Relaxed structures: AgInPCl

Biaxial strain was applied to AgInPCl in the (10-10) plane. Positive strain is tensile. Indices refer to the conventional cell of the ordered crystal (P3m1). The atoms and the rest of the lattice relaxed, so that the only stress is the imposed one.

AgInPCl (P3m1), +1.5% biaxial strain in the (10-10) plane, relaxed in PBE (VASP):
{"group": "Cm", "cell": {"a": 7.207, "b": 4.274, "c": 7.191, "beta": 90.09}, "sites": [["Ag", "2a", 0.1642, 0.5, 0.5405], ["Cl", "2a", 0.3308, 0, 0.3465], ["In", "2a", 0.3342, 0, 0.9765], ["P", "2a", 0.1708, 0.5, 0.8764]]}

AgInPCl (P3m1), +3% biaxial strain in the (10-10) plane, relaxed in PBE (VASP):
{"group": "Cm", "cell": {"a": 7.141, "b": 4.337, "c": 7.298, "beta": 91.0}, "sites": [["Ag", "2a", 0.3604, 0, 0.4529], ["Cl", "2a", 0.1665, 0.5, 0.6595], ["In", "2a", 0.1553, 0.5, 0.0235], ["P", "2a", 0.3178, 0, 0.1241]]}

AgInPCl (P3m1), +4.5% biaxial strain in the (10-10) plane, relaxed in PBE (VASP):
{"group": "Cm", "cell": {"a": 7.162, "b": 4.401, "c": 7.41, "beta": 94.15}, "sites": [["Ag", "2a", 0.4011, 0, 0.4358], ["Cl", "2a", 0.1596, 0.5, 0.6762], ["In", "2a", 0.1361, 0.5, 0.026], ["P", "2a", 0.3031, 0, 0.122]]}

AgInPCl (P3m1), +4.5% biaxial strain in the (10-10) plane, other dimensions held, relaxed in PBE (VASP):
{"group": "Cm", "cell": {"a": 7.294, "b": 4.401, "c": 7.404, "beta": 90.0}, "sites": [["Ag", "2a", 0.3891, 0, 0.5592], ["Cl", "2a", 0.1508, 0.5, 0.3318], ["In", "2a", 0.1483, 0.5, 0.9734], ["P", "2a", 0.3118, 0, 0.8757]]}
